In5GaN2P2As2 (P1)

In5GaN2P2As2 was modelled from Ga3NPAs (Cm; itself made from GaAs by substitution) by replacing 83.3% of the Ga by In in an ordered pattern.

The geometry is from r2SCAN (500 eV cutoff). Values from the hybrid HSE06 and PBEsol follow a separate relaxation.

Computing times, on virtual CPUs of a shared AMD EPYC server
Method | k-points | One run
r2SCAN | 6×7×6 | 3.5 min on 2 CPUs
PBEsol | 6×7×6 | 3.7 min on 1 CPU
HSE06 | 6×7×6 | 2.2 min on 12 CPUs
One run is the wall time to compute the 12-atom cell from scratch, at fixed geometry with those k-points, plus any analysis of its bands, orbitals and charges, which differs between methods.

The formation energy's elemental references include orthorhombic P. The hardness isn't simulated, but is estimated as 0.151 times the shear modulus, by Teter's empirical rule. In tests on known covalent crystals, that was typically within 20% of the measured hardness, and at times 50% off. It leaves out the hardening of real samples by alloying, dopants and other defects. HSE06 tends to make a metal's bands too wide and its moments too large, so a GGA is often nearer to measurement.

The crystal is triclinic (P1). Its primitive cell in POSCAR format:
In5GaN2P2As2
1.0
2.3492 3.9242 -4.9722
2.3508 -3.9286 -4.9749
-6.624 1.9645 -0.0753
N P In Ga As
2 2 5 1 2
Direct
0.1525 0.2788 0.3362
0.6128 0.8229 0.3358
0.6156 0.441 0.6397
0.121 0.949 0.6656
0.0202 0.035 0.0433
0.5204 0.5446 0.0333
0.0101 0.3113 0.6144
0.5122 0.8314 0.6254
0.9784 0.6423 0.3404
0.4716 0.1455 0.3418
0.1195 0.6141 0.9983
0.6157 0.1342 0.0259

Property | Method and value
Formation energy (eV/atom) | r2SCAN gives −0.184, HSE06 gives −0.104, PBEsol gives −0.055
Volume per atom (Å³) | r2SCAN gives 21.67, HSE06 gives 21.60, PBEsol gives 21.43
Bulk modulus (GPa) | PBEsol gives 78
Vickers hardness estimate (GPa) | PBEsol gives 5.2

It has no band gap in r2SCAN. It has none in HSE06 either.

At 0 K, r2SCAN finds no imaginary vibration at the zone centre. Its r2SCAN energy of mixing from Ga3NPAs and In3NPAs in the Cm structure is +33 meV/atom.